Relaxed structures: Mo2GaC

In Mo2GaC, one Mo atom in 16 was replaced by Li, Co or Ru. All runs used one cell of 32 atoms, in which the atoms and the lattice relaxed.

Li substituting for Mo in Mo2GaC (P63/mmc), 1 in 16, relaxed in r2SCAN:
{"group": "P3m1", "cell": {"a": 6.092, "c": 13.127}, "sites": [["C", "1b", "1/3", "2/3", 0.5003], ["C", "1b", "1/3", "2/3", 0.9996], ["C", "3d", 0.3267, 0.1634, 0.5016], ["C", "3d", 0.3327, 0.1663, 0], ["Ga", "1a", 0, 0, 0.2501], ["Ga", "1c", "2/3", "1/3", 0.7477], ["Ga", "3d", 0, 0.5, 0.2498], ["Ga", "3d", 0.1677, 0.3355, 0.75], ["Li", "1a", 0, 0, 0.594], ["Mo", "1a", 0, 0, 0.909], ["Mo", "1c", "2/3", "1/3", 0.0892], ["Mo", "1c", "2/3", "1/3", 0.4121], ["Mo", "3d", 0.1616, 0.3233, 0.412], ["Mo", "3d", 0.1674, 0.3348, 0.0893], ["Mo", "3d", 0.5002, 0.0004, 0.9114], ["Mo", "3d", 0.505, 0.01, 0.5853]]}

Li substituting for Mo in Mo2GaC (P63/mmc), 1 in 16, relaxed in PBEsol:
{"group": "P3m1", "cell": {"a": 6.048, "c": 13.092}, "sites": [["C", "1b", "1/3", "2/3", 0.4999], ["C", "1b", "1/3", "2/3", 0.9992], ["C", "3d", 0.3262, 0.1631, 0.5017], ["C", "3d", 0.3327, 0.1663, 0.0001], ["Ga", "1a", 0, 0, 0.25], ["Ga", "1c", "2/3", "1/3", 0.7478], ["Ga", "3d", 0.1673, 0.3345, 0.7497], ["Ga", "3d", 0.5001, 0.0001, 0.2498], ["Li", "1a", 0, 0, 0.594], ["Mo", "1a", 0, 0, 0.9093], ["Mo", "1c", "2/3", "1/3", 0.0891], ["Mo", "1c", "2/3", "1/3", 0.4125], ["Mo", "3d", 0.1619, 0.3238, 0.412], ["Mo", "3d", 0.1676, 0.3351, 0.0892], ["Mo", "3d", 0.5004, 0.0009, 0.9113], ["Mo", "3d", 0.5044, 0.0088, 0.5855]]}

Li substituting for Mo in Mo2GaC (P63/mmc), 1 in 16, relaxed in r2SCAN+rVV10:
{"group": "P3m1", "cell": {"a": 6.072, "c": 13.108}, "sites": [["C", "1b", "1/3", "2/3", 0.5002], ["C", "1b", "1/3", "2/3", 0.9995], ["C", "3d", 0.3263, 0.1632, 0.5016], ["C", "3d", 0.3326, 0.1663, 0.0001], ["Ga", "1a", 0, 0, 0.2501], ["Ga", "1c", "2/3", "1/3", 0.7477], ["Ga", "3d", 0.1674, 0.3348, 0.7497], ["Ga", "3d", 0.5001, 0.0002, 0.2499], ["Li", "1a", 0, 0, 0.5941], ["Mo", "1a", 0, 0, 0.9087], ["Mo", "1c", "2/3", "1/3", 0.0896], ["Mo", "1c", "2/3", "1/3", 0.412], ["Mo", "3d", 0.1617, 0.3235, 0.4116], ["Mo", "3d", 0.1674, 0.3348, 0.0898], ["Mo", "3d", 0.5003, 0.0007, 0.911], ["Mo", "3d", 0.5049, 0.0098, 0.5857]]}

Li substituting for Mo in Mo2GaC (P63/mmc), 1 in 16, relaxed in HSE06:
{"group": "P3m1", "cell": {"a": 6.055, "c": 13.115}, "sites": [["C", "1b", "1/3", "2/3", 0.5003], ["C", "1b", "1/3", "2/3", 0.9994], ["C", "3d", 0.3255, 0.1628, 0.5019], ["C", "3d", 0.3327, 0.1664, 0], ["Ga", "1a", 0, 0, 0.2502], ["Ga", "1c", "2/3", "1/3", 0.7474], ["Ga", "3d", 0.1675, 0.335, 0.7503], ["Ga", "3d", 0.5006, 0.0011, 0.2495], ["Li", "1a", 0, 0, 0.5937], ["Mo", "1a", 0, 0, 0.9098], ["Mo", "1c", "2/3", "1/3", 0.088], ["Mo", "1c", "2/3", "1/3", 0.4131], ["Mo", "3d", 0.1615, 0.323, 0.4128], ["Mo", "3d", 0.1673, 0.3347, 0.0884], ["Mo", "3d", 0.5002, 0.0004, 0.9122], ["Mo", "3d", 0.5051, 0.0101, 0.5844]]}

Co substituting for Mo in Mo2GaC (P63/mmc), 1 in 16, relaxed in r2SCAN:
{"group": "P3m1", "cell": {"a": 6.116, "c": 12.966}, "sites": [["C", "1b", "1/3", "2/3", 0.5042], ["C", "1b", "1/3", "2/3", 0.9964], ["C", "3d", 0.3189, 0.1594, 0.5059], ["C", "3d", 0.3357, 0.1679, 0], ["Co", "1a", 0, 0, 0.5797], ["Ga", "1a", 0, 0, 0.2507], ["Ga", "1c", "2/3", "1/3", 0.7486], ["Ga", "3d", 0.0023, 0.5012, 0.2514], ["Ga", "3d", 0.1578, 0.3155, 0.7462], ["Mo", "1a", 0, 0, 0.9117], ["Mo", "1c", "2/3", "1/3", 0.0911], ["Mo", "1c", "2/3", "1/3", 0.4112], ["Mo", "3d", 0.1644, 0.3289, 0.4139], ["Mo", "3d", 0.1688, 0.3376, 0.0885], ["Mo", "3d", 0.5014, 0.0028, 0.909], ["Mo", "3d", 0.5056, 0.0112, 0.5872]]}

Co substituting for Mo in Mo2GaC (P63/mmc), 1 in 16, relaxed in PBEsol:
{"group": "P3m1", "cell": {"a": 6.067, "c": 12.955}, "sites": [["C", "1b", "1/3", "2/3", 0.5039], ["C", "1b", "1/3", "2/3", 0.9967], ["C", "3d", 0.3206, 0.1603, 0.5054], ["C", "3d", 0.3355, 0.1678, 0], ["Co", "1a", 0, 0, 0.5792], ["Ga", "1a", 0, 0, 0.2506], ["Ga", "1c", "2/3", "1/3", 0.7487], ["Ga", "3d", 0.0017, 0.5008, 0.2514], ["Ga", "3d", 0.1582, 0.3164, 0.7462], ["Mo", "1a", 0, 0, 0.9116], ["Mo", "1c", "2/3", "1/3", 0.0908], ["Mo", "1c", "2/3", "1/3", 0.412], ["Mo", "3d", 0.1646, 0.3292, 0.4138], ["Mo", "3d", 0.1686, 0.3371, 0.0885], ["Mo", "3d", 0.5013, 0.0026, 0.9092], ["Mo", "3d", 0.505, 0.0099, 0.5877]]}

Co substituting for Mo in Mo2GaC (P63/mmc), 1 in 16, relaxed in r2SCAN+rVV10:
{"group": "P3m1", "cell": {"a": 6.094, "c": 12.951}, "sites": [["C", "1b", "1/3", "2/3", 0.5041], ["C", "1b", "1/3", "2/3", 0.9964], ["C", "3d", 0.3186, 0.1593, 0.5059], ["C", "3d", 0.3358, 0.1679, 0.9999], ["Co", "1a", 0, 0, 0.5811], ["Ga", "1a", 0, 0, 0.2507], ["Ga", "1c", "2/3", "1/3", 0.7486], ["Ga", "3d", 0.002, 0.501, 0.2514], ["Ga", "3d", 0.1575, 0.3151, 0.7461], ["Mo", "1a", 0, 0, 0.9115], ["Mo", "1c", "2/3", "1/3", 0.0913], ["Mo", "1c", "2/3", "1/3", 0.4112], ["Mo", "3d", 0.1645, 0.3291, 0.4134], ["Mo", "3d", 0.1688, 0.3375, 0.0889], ["Mo", "3d", 0.5014, 0.0027, 0.9084], ["Mo", "3d", 0.5055, 0.011, 0.5877]]}

Co substituting for Mo in Mo2GaC (P63/mmc), 1 in 16, relaxed in HSE06:
{"group": "P3m1", "cell": {"a": 6.072, "c": 12.979}, "sites": [["C", "1b", "1/3", "2/3", 0.5034], ["C", "1b", "1/3", "2/3", 0.9968], ["C", "3d", 0.3147, 0.1574, 0.506], ["C", "3d", 0.3351, 0.1675, 0.0002], ["Co", "1a", 0, 0, 0.5809], ["Ga", "1a", 0, 0, 0.2508], ["Ga", "1c", "2/3", "1/3", 0.7485], ["Ga", "3d", 0.0011, 0.5005, 0.2513], ["Ga", "3d", 0.16, 0.32, 0.7464], ["Mo", "1a", 0, 0, 0.9117], ["Mo", "1c", "2/3", "1/3", 0.0902], ["Mo", "1c", "2/3", "1/3", 0.412], ["Mo", "3d", 0.1644, 0.3288, 0.414], ["Mo", "3d", 0.1684, 0.3368, 0.0879], ["Mo", "3d", 0.5016, 0.0032, 0.9105], ["Mo", "3d", 0.5059, 0.0118, 0.5856]]}

Ru substituting for Mo in Mo2GaC (P63/mmc), 1 in 16, relaxed in r2SCAN:
{"group": "P3m1", "cell": {"a": 6.113, "c": 13.056}, "sites": [["C", "1b", "1/3", "2/3", 0.5036], ["C", "1b", "1/3", "2/3", 0.9961], ["C", "3d", 0.3355, 0.1677, 0.5001], ["C", "3d", 0.3362, 0.1681, 0.0007], ["Ga", "1a", 0, 0, 0.25], ["Ga", "1c", "2/3", "1/3", 0.7495], ["Ga", "3d", 0.0064, 0.5032, 0.2501], ["Ga", "3d", 0.1588, 0.3176, 0.7492], ["Mo", "1a", 0, 0, 0.9145], ["Mo", "1c", "2/3", "1/3", 0.0914], ["Mo", "1c", "2/3", "1/3", 0.4073], ["Mo", "3d", 0.1654, 0.3307, 0.4132], ["Mo", "3d", 0.1692, 0.3384, 0.0878], ["Mo", "3d", 0.5019, 0.0039, 0.9093], ["Mo", "3d", 0.5044, 0.0088, 0.5895], ["Ru", "1a", 0, 0, 0.5879]]}

Ru substituting for Mo in Mo2GaC (P63/mmc), 1 in 16, relaxed in PBEsol:
{"group": "P3m1", "cell": {"a": 6.062, "c": 13.049}, "sites": [["C", "1b", "1/3", "2/3", 0.5028], ["C", "1b", "1/3", "2/3", 0.9968], ["C", "3d", 0.334, 0.167, 0.5004], ["C", "3d", 0.3356, 0.1678, 0.0005], ["Ga", "1a", 0, 0, 0.2499], ["Ga", "1c", "2/3", "1/3", 0.7494], ["Ga", "3d", 0.0041, 0.5021, 0.2501], ["Ga", "3d", 0.1603, 0.3207, 0.7492], ["Mo", "1a", 0, 0, 0.9139], ["Mo", "1c", "2/3", "1/3", 0.0905], ["Mo", "1c", "2/3", "1/3", 0.4087], ["Mo", "3d", 0.1654, 0.3307, 0.4127], ["Mo", "3d", 0.1687, 0.3374, 0.0881], ["Mo", "3d", 0.5016, 0.0031, 0.9097], ["Mo", "3d", 0.5036, 0.0071, 0.5892], ["Ru", "1a", 0, 0, 0.5886]]}

Ru substituting for Mo in Mo2GaC (P63/mmc), 1 in 16, relaxed in r2SCAN+rVV10:
{"group": "P3m1", "cell": {"a": 6.089, "c": 13.049}, "sites": [["C", "1b", "1/3", "2/3", 0.5035], ["C", "1b", "1/3", "2/3", 0.9961], ["C", "3d", 0.3351, 0.1676, 0.5002], ["C", "3d", 0.3363, 0.1681, 0.0006], ["Ga", "1a", 0, 0, 0.25], ["Ga", "1c", "2/3", "1/3", 0.7494], ["Ga", "3d", 0.006, 0.503, 0.2501], ["Ga", "3d", 0.1589, 0.3178, 0.7492], ["Mo", "1a", 0, 0, 0.9141], ["Mo", "1c", "2/3", "1/3", 0.0917], ["Mo", "1c", "2/3", "1/3", 0.4071], ["Mo", "3d", 0.1655, 0.3309, 0.4126], ["Mo", "3d", 0.1691, 0.3382, 0.0883], ["Mo", "3d", 0.5019, 0.0037, 0.9088], ["Mo", "3d", 0.5043, 0.0085, 0.59], ["Ru", "1a", 0, 0, 0.5887]]}

Ru substituting for Mo in Mo2GaC (P63/mmc), 1 in 16, relaxed in HSE06:
{"group": "P3m1", "cell": {"a": 6.076, "c": 13.052}, "sites": [["C", "1b", "1/3", "2/3", 0.5044], ["C", "1b", "1/3", "2/3", 0.9958], ["C", "3d", 0.3356, 0.1678, 0.0013], ["C", "3d", 0.3364, 0.1682, 0.4992], ["Ga", "1a", 0, 0, 0.2502], ["Ga", "1c", "2/3", "1/3", 0.7498], ["Ga", "3d", 0.0067, 0.5034, 0.2502], ["Ga", "3d", 0.1592, 0.3185, 0.7494], ["Mo", "1a", 0, 0, 0.9153], ["Mo", "1c", "2/3", "1/3", 0.0914], ["Mo", "1c", "2/3", "1/3", 0.4069], ["Mo", "3d", 0.1661, 0.3321, 0.4142], ["Mo", "3d", 0.1694, 0.3389, 0.0871], ["Mo", "3d", 0.5026, 0.0052, 0.9112], ["Mo", "3d", 0.5053, 0.0106, 0.5884], ["Ru", "1a", 0, 0, 0.5836]]}
